Computed properties of Sr2NdRuO6 (Fm-3m)

This crystal was modelled from Ba2NdRuO6 (Fm-3m) by replacing Ba by Sr.

Structure relaxed by PBEsol in the program VASP. Relaxed separately: the machine-learned potential SevenNet-l3i5.

Computing times, on virtual CPUs of a shared AMD EPYC server
Method | k-points | One run
PBEsol (VASP) | 7×7×7 | 3.4 min on 12 CPUs
r2SCAN (VASP) | 7×7×7 | 12 min on 16 CPUs
SevenNet-l3i5 | n/a | under 1 s on 1 CPU
One run is the wall time to compute the 10-atom cell from scratch, at fixed geometry with those k-points, plus any analysis of its bands, orbitals and charges, which differs between methods.

A machine-learned potential finds that this structure, once disturbed, distorts and gains at least 61 meV per atom. PBEsol often misses the gap of magnetic compounds like this one. PBEsol: Without U the 4f levels lie too near the Fermi level. The spins were started parallel, and another order may lie lower.

The crystal is cubic (Fm-3m). Its primitive cell in fractional coordinates:
a, b, c = 5.808, 5.808, 5.808 Å; α, β, γ = 60°, 60°, 60°
O 0.737 0.263 0.263
O 0.263 0.737 0.737
O 0.263 0.737 0.263
O 0.737 0.263 0.737
O 0.263 0.263 0.737
O 0.737 0.737 0.263
Ru 0.5 0.5 0.5
Sr 0.25 0.25 0.25
Sr 0.75 0.75 0.75
Nd 0 0 0

Property | Method and value
Formation energy (eV/atom) | SevenNet-l3i5 gives −2.281
Volume per atom (Å³) | SevenNet-l3i5 gives 15.26

LDA+U in our DFT code has no result, as its electronic state failed the program's own checks. r2SCAN in our DFT code has no result, as its electronic state failed the program's own checks.

At 0 K, SevenNet-l3i5 finds it unstable against strain.